Crystal record: In6NP3As2 (Pm)

The starting structure is that of InP (F-43m), with 1/6 of the P replaced by N and 1/3 of the P replaced by As in one ordered arrangement.

The geometry is from r2SCAN (VASP, 520 eV cutoff) under symmetry constraints. Values from PBEsol (VASP) and the machine-learned potential MACE-MPA-0+D3(BJ) follow a separate relaxation.

Computing times, on virtual CPUs of a shared Intel Xeon server
Method | k-points | One run
r2SCAN (VASP) | 4×6×3 | not given
r2SCAN (GPAW) | 4×6×3 | 29 min on 8 CPUs
PBEsol (VASP) | 4×6×3 | not given
MS0 (VASP) | 4×6×3 | not given
LAK (VASP) | 4×6×3 | not given
HSE06 (VASP) | 3×4×2 | not given
MACE-MPA-0+D3(BJ) | n/a | under 1 s on 1 CPU
One run is the wall time to compute the 12-atom cell from scratch, at fixed geometry with those k-points, plus any analysis of its bands, orbitals and charges, which differs between methods. Semilocal runs correct the energies, forces and stresses of HSE06 (VASP) for a coarse k-mesh, and a single run's time leaves them out.

The formation energy's elemental references include orthorhombic P.

Property | Method and value
Formation energy (eV/atom) | r2SCAN gives −0.254, PBEsol gives −0.095, MACE-MPA-0+D3(BJ) gives −0.099
Volume per atom (Å³) | r2SCAN gives 24.61, PBEsol gives 24.31, MACE-MPA-0+D3(BJ) gives 24.53
Bulk modulus (GPa) | MACE-MPA-0+D3(BJ) gives 70

It has no band gap in r2SCAN. The tight-binding model GFN1-xTB has no result, as it failed a test of convergence.

At 0 K, MACE-MPA-0+D3(BJ) finds no imaginary vibration in a supercell of 24 atoms.

The crystal is monoclinic, Pm (No. 6), with a = 7.132 Å, b = 4.117 Å, c = 10.058 Å, β = 90.4°. Its sites are N 1a (0.002, 0, 0.7484); P 1b (0.845, 1/2, 0.4324), 1a (0.324, 0, 0.4150), 1b (0.156, 1/2, 0.0676); As 1b (0.502, 1/2, 0.7460), 1a (0.678, 0, 0.0903); In 1a (0.003, 0, 0.9670), 1b (0.494, 1/2, 0.0038), 1a (0.294, 0, 0.6709), 1b (0.162, 1/2, 0.3206), 1b (0.871, 1/2, 0.6853), 1a (0.669, 0, 0.3526).